Computed properties of Ru7Ir3 (P3m1)

The starting structure is that of Ru (P6_3/mmc), with 3/10 of the Ru replaced by Ir in one ordered arrangement.

The geometry is from PBEsol (VASP, 500 eV cutoff) under symmetry constraints. Values from the machine-learned potential MACE-MPA-0 follow a separate relaxation.

Computing times, on virtual CPUs of a shared server
Method | k-points | One run
PBEsol (VASP) | 13×13×2 | not given
r2SCAN (Quantum ESPRESSO) | 13×13×2 | 7.4 min on 12 CPUs
MACE-MPA-0 | n/a | under 1 s on 1 CPU
One run is the wall time to compute the 10-atom cell from scratch, at fixed geometry with those k-points, plus any analysis of its bands, orbitals and charges, which differs between methods.

The density of states is a broadened average over interpolated bands, and can be 20% or more from the value at the Fermi level itself. The k-mesh alone can make changes of about 3% in the density of states, so its trend here is hardly resolved.

The crystal is trigonal (P3m1). Its primitive cell in extended XYZ format, in Å:
10
Lattice="2.7012 0 0 -1.3506 2.3393 0 0 0 21.4395" pbc="T T T"
Ru 1.351 0.78 3.206
Ru 1.351 0.78 7.55
Ru 0 1.56 9.628
Ru 0 1.56 13.992
Ru 1.351 0.78 16.084
Ru 0 1.56 18.208
Ru 1.351 0.78 20.305
Ir 0 1.56 1.044
Ir 0 1.56 5.371
Ir 1.351 0.78 11.81

Formation energy (eV/atom): PBEsol gives −0.030, MACE-MPA-0 gives −0.022
Bulk modulus (GPa): MACE-MPA-0 gives 379
Density of states within 0.4 eV of E_F (states/eV per atom): PBEsol gives 0.84

At 0 K, MACE-MPA-0 finds no imaginary vibration at the zone centre.